Relaxed structures: RbKPt4Se6

In RbKPt4Se6, one Pt atom in 8 (6-fold site) was replaced by Pd or Ir. All runs used one cell of 24 atoms, in which the atoms and the lattice relaxed.

RbKPt4Se6 (R3m), relaxed in PBE (VASP):
{"group": "R3m", "cell": {"a": 7.542, "c": 20.244}, "sites": [["K", "3a", 0, 0, 0.7982], ["Pt", "3a", 0, 0, 0.0003], ["Pt", "9b", 0.167, 0.334, 0.3337], ["Rb", "3a", 0, 0, 0.1993], ["Se", "9b", 0.0084, 0.5042, 0.273], ["Se", "9b", 0.1712, 0.3424, 0.0606]]}

Pd substituting for Pt (6-fold site) in RbKPt4Se6 (R3m), 1 in 8, relaxed in PBE (VASP):
{"group": "R3m", "cell": {"a": 7.545, "c": 40.424}, "sites": [["K", "3a", 0, 0, 0.3991], ["K", "3a", 0, 0, 0.8993], ["Pd", "3a", 0, 0, 0.0001], ["Pt", "3a", 0, 0, 0.5001], ["Pt", "9b", 0.0006, 0.5003, 0.0002], ["Pt", "9b", 0.0006, 0.5003, 0.5002], ["Rb", "3a", 0, 0, 0.0995], ["Rb", "3a", 0, 0, 0.5996], ["Se", "9b", 0.0091, 0.5046, 0.8637], ["Se", "9b", 0.0103, 0.5051, 0.3636], ["Se", "9b", 0.1709, 0.3418, 0.4698], ["Se", "9b", 0.1716, 0.3432, 0.9699]]}

Ir substituting for Pt (6-fold site) in RbKPt4Se6 (R3m), 1 in 8, spin-polarized, relaxed in PBE (VASP):
{"group": "R3m", "cell": {"a": 7.56, "c": 40.214}, "sites": [["Ir", "3a", 0, 0, 0.9984], ["K", "3a", 0, 0, 0.1], ["K", "3a", 0, 0, 0.6003], ["Pt", "3a", 0, 0, 0.5001], ["Pt", "9b", 0.167, 0.3339, 0.8334], ["Pt", "9b", 0.1684, 0.3368, 0.3327], ["Rb", "3a", 0, 0, 0.3999], ["Rb", "3a", 0, 0, 0.9009], ["Se", "9b", 0.0059, 0.5029, 0.3634], ["Se", "9b", 0.0089, 0.5045, 0.8637], ["Se", "9b", 0.1703, 0.3406, 0.9704], ["Se", "9b", 0.1713, 0.3425, 0.4699]]}
